Ca6Mg2CuAg3 (I4mm)

Ca6Mg2CuAg3 was derived from Ca3MgAg2 (P4/mmm) by replacing 25% of the Ag by Cu in an ordered pattern.

How was it computed?
r2SCAN: meta-GGA DFT (our DFT code), gave the structure
PBEsol: plane-wave DFT (our DFT code), relaxed for itself
PET-OMat-S: machine-learned potential, relaxed for itself
BEEF-vdW: plane-wave DFT (VASP), relaxed for itself

Computing times, on virtual CPUs of a shared AMD EPYC server
Method | k-points | One run
r2SCAN (our DFT code) | 6×6×6 | 2.2 min on 1 CPU
PBEsol (our DFT code) | 6×6×6 | 73 s on 1 CPU
BEEF-vdW (VASP) | 6×6×6 | not given
r2SCAN+SOC (our DFT code) | 6×6×6 | 2.1 min on 4 CPUs
PET-OMat-S | n/a | under 1 s on 1 CPU
One run is the wall time to compute the 12-atom cell from scratch, at fixed geometry with those k-points, plus any analysis of its bands, orbitals and charges, which differs between methods.

BEEF-vdW is a GGA with nonlocal correlation for dispersion forces, fitted with surface chemistry in mind. The density of states is a broadened average over interpolated bands, and can be 20% or more from the value at the Fermi level itself.

What does the calculation predict?
Property | Method and value
Formation energy (eV/atom) | r2SCAN gives −0.153, PBEsol gives −0.164, PET-OMat-S gives −0.183, BEEF-vdW gives −0.201
Volume per atom (Å³) | r2SCAN gives 26.64, PBEsol gives 25.70, PET-OMat-S gives 27.06, BEEF-vdW gives 27.84
Bulk modulus (GPa) | PBEsol gives 34, PET-OMat-S gives 29
Density of states within 0.4 eV of E_F (states/eV per atom) | r2SCAN gives 0.69, PBEsol gives 0.73, BEEF-vdW gives 0.76

It has no band gap in r2SCAN.

What is known of its stability?
At 0 K, r2SCAN finds no imaginary vibration at the zone centre. Its r2SCAN energy of mixing from Ca3MgAg2 and Ca3MgCu2 in the P4/mmm structure is +4 meV/atom.

Where are the atoms?
data_Ca6Mg2CuAg3
_symmetry_space_group_name_H-M 'I4mm'
_symmetry_Int_Tables_number 107
_cell_length_a 5.15
_cell_length_b 5.15
_cell_length_c 24.112
_cell_angle_alpha 90
_cell_angle_beta 90
_cell_angle_gamma 90
loop_
_atom_site_label
_atom_site_fract_x
_atom_site_fract_y
_atom_site_fract_z
Mg1 0 0 0.2489
Mg2 0 0 0.7491
Ca1 0 0.5 0.002
Ca2 0 0.5 0.1512
Ca3 0 0.5 0.3467
Cu1 0 0 0.0782
Ag1 0 0 0.5777
Ag2 0 0 0.4231
Ag3 0 0 0.9231